Relaxed structures: ZrCu5

One point defect at a time was put into ZrCu5: Cu vacancy (12-fold site); Cu vacancy (8-fold site). The perfect cell has 36 atoms. Its lattice was held, and the atoms relaxed.

A neutral Cu vacancy (12-fold site) in ZrCu5 (P6/mmm), 36-atom cell, relaxed in r2SCAN (VASP):
{"group": "P-62m", "cell": {"a": 8.355, "c": 8.126}, "sites": [["Cu", "1b", 0, 0, 0.5], ["Cu", "2c", "1/3", "2/3", 0], ["Cu", "2d", "1/3", "2/3", 0.5], ["Cu", "3f", 0, 0.3476, 0], ["Cu", "3g", 0, 0.3281, 0.5], ["Cu", "6i", 0, 0.1644, 0.2401], ["Cu", "12l", 0.1683, 0.4975, 0.2509], ["Zr", "3f", 0, 0.6822, 0], ["Zr", "3g", 0, 0.6646, 0.5]]}

A neutral Cu vacancy (12-fold site) in ZrCu5 (P6/mmm), 36-atom cell, relaxed in PBEsol (VASP):
{"group": "P-62m", "cell": {"a": 8.311, "c": 8.093}, "sites": [["Cu", "1b", 0, 0, 0.5], ["Cu", "2c", "1/3", "2/3", 0], ["Cu", "2d", "1/3", "2/3", 0.5], ["Cu", "3f", 0, 0.6504, 0], ["Cu", "3g", 0, 0.6732, 0.5], ["Cu", "6i", 0, 0.8357, 0.2386], ["Cu", "12l", 0.1684, 0.6712, 0.2514], ["Zr", "3f", 0, 0.3165, 0], ["Zr", "3g", 0, 0.336, 0.5]]}

A neutral Cu vacancy (8-fold site) in ZrCu5 (P6/mmm), 36-atom cell, relaxed in r2SCAN (VASP):
{"group": "Cmmm", "cell": {"a": 8.355, "b": 14.472, "c": 8.126}, "sites": [["Cu", "2d", 0, 0, 0.5], ["Cu", "4e", 0.25, 0.25, 0], ["Cu", "4f", 0.25, 0.25, 0.5], ["Cu", "4i", 0, 0.3473, 0], ["Cu", "4j", 0, 0.3333, 0.5], ["Cu", "8o", 0.1606, 0, 0.2475], ["Cu", "8p", 0.2124, 0.0851, 0], ["Cu", "8q", 0.2495, 0.0834, 0.5], ["Cu", "16r", 0.1686, 0.3362, 0.2443], ["Zr", "4l", 0, 0.5, 0.2835], ["Zr", "8n", 0, 0.1701, 0.274]]}

A neutral Cu vacancy (8-fold site) in ZrCu5 (P6/mmm), 36-atom cell, relaxed in PBEsol (VASP):
{"group": "Cmmm", "cell": {"a": 8.311, "b": 14.395, "c": 8.093}, "sites": [["Cu", "2b", 0, 0.5, 0], ["Cu", "4e", 0.25, 0.25, 0], ["Cu", "4f", 0.25, 0.25, 0.5], ["Cu", "4i", 0, 0.1668, 0], ["Cu", "4j", 0, 0.1486, 0.5], ["Cu", "8o", 0.1608, 0.5, 0.2511], ["Cu", "8p", 0.2497, 0.4165, 0], ["Cu", "8q", 0.2026, 0.4142, 0.5], ["Cu", "16r", 0.169, 0.1634, 0.2562], ["Zr", "4k", 0, 0, 0.218], ["Zr", "8n", 0, 0.3294, 0.2279]]}
